Cubic Y3ScSb4 from first principles

Y3ScSb4 was built from YSb (Fm-3m) by replacing 25% of the Y by Sc in an ordered pattern.

How was it computed?
PBEsol: plane-wave DFT (VASP), gave the structure
PET-OMAD-S: machine-learned potential, relaxed for itself

Computing times, on virtual CPUs of a shared server
Method | k-points | One run
PBEsol (VASP) | 6×6×6 | 1.9 min on 1 CPU
PET-OMAD-S | n/a | under 1 s on 1 CPU
One run is the wall time to compute the 8-atom cell from scratch, at fixed geometry with those k-points, plus any analysis of its bands, orbitals and charges, which differs between methods.

The thermal expansion is from quasi-harmonic theory to first order, for the perfect crystal. Against 85 measured crystals, PBEsol's mean coefficient was typically 8% off in insulators and 12% in metals, mostly too low, and one time in ten a quarter off or more. The phonons were computed in supercells, with k-meshes of their own. The learned potential's expansion is only a rough guide: typically 10% off PBEsol's, and at times a third or more. The heat capacity is that of harmonic phonons and any free electrons at the static lattice, with the work of expansion. Against 97 measured crystals, PBEsol's heat capacity was typically 1.5% off, and one time in ten 5% or more.

What does the calculation predict?
Property | Method and value
Formation energy (eV/atom) | PBEsol gives −1.121, PET-OMAD-S gives −1.133
Volume per atom (Å³) | PBEsol gives 27.71, PET-OMAD-S gives 27.70
Mean linear thermal expansion coefficient at 300 K (10⁻⁶/K) | PBEsol gives 10.8, PET-OMAD-S gives 10.9
Heat capacity at constant pressure at 300 K (J/(K·mol of atoms)) | PBEsol gives 24.4, PET-OMAD-S gives 24.4

It has no band gap in PBEsol.

What is known of its stability?
At 0 K, PBEsol finds no imaginary vibration at the zone centre. Its PBEsol energy of mixing from YSb and ScSb in the Fm-3m structure is +25 meV/atom.

Where are the atoms?
The crystal is cubic (Pm-3m). Its primitive cell in POSCAR format:
Y3ScSb4
1.0
-6.0518 0 0
0 0 -6.0518
0 -6.0518 0
Sc Y Sb
1 3 4
Direct
0.5 0.5 0.5
0.5 0 0
0 0.5 0
0 0 0.5
0 0 0
0 0.5 0.5
0.5 0 0.5
0.5 0.5 0